Ti7CN6 (R-3m)

The starting structure is that of TiN (Fm-3m), with 1/7 of the N replaced by C in one ordered arrangement.

Method
The geometry is from PBEsol (Quantum ESPRESSO, 40 Ry cutoff) under symmetry constraints. Values from the machine-learned potential MACE-MPA-0 follow a separate relaxation.

Computing times, on virtual CPUs of a shared server
Method | k-points | One run
PBEsol (Quantum ESPRESSO) | 12×12×12 | 3.8 min on 16 CPUs
MACE-MPA-0 | n/a | under 1 s on 1 CPU
One run is the wall time to compute the 14-atom cell from scratch, at fixed geometry with those k-points, plus any analysis of its bands, orbitals and charges, which differs between methods.

The density of states is a broadened average over interpolated bands, and can be 20% or more from the value at the Fermi level itself. The formation energy's elemental references include diamond-cubic C.

Structure
The crystal is trigonal (R-3m). Its primitive cell in POSCAR format:
Ti7CN6
1.0
-2.9828 0 0
1.4914 -2.5832 0
1.4914 0.8611 17.0377
C N Ti
1 6 7
Direct
0 0 0
0.1421 0.5711 0.7132
0.7139 0.857 0.5709
0.2861 0.143 0.4291
0.8579 0.4289 0.2868
0.4302 0.7151 0.1454
0.5698 0.2849 0.8546
0.8559 0.9279 0.7838
0.4281 0.214 0.6421
0 0.5 0.5
0.5719 0.786 0.3579
0.1441 0.0721 0.2162
0.7144 0.3572 0.0717
0.2856 0.6428 0.9283

Stability
At 0 K, MACE-MPA-0 finds no imaginary vibration in a supercell of 56 atoms.

Properties
Method | Formation energy (eV/atom) | Bulk modulus (GPa) | Density of states within 0.4 eV of E_F (states/eV per atom)
PBEsol | −1.822 | n/a | 0.38
MACE-MPA-0 | −1.663 | 256 | n/a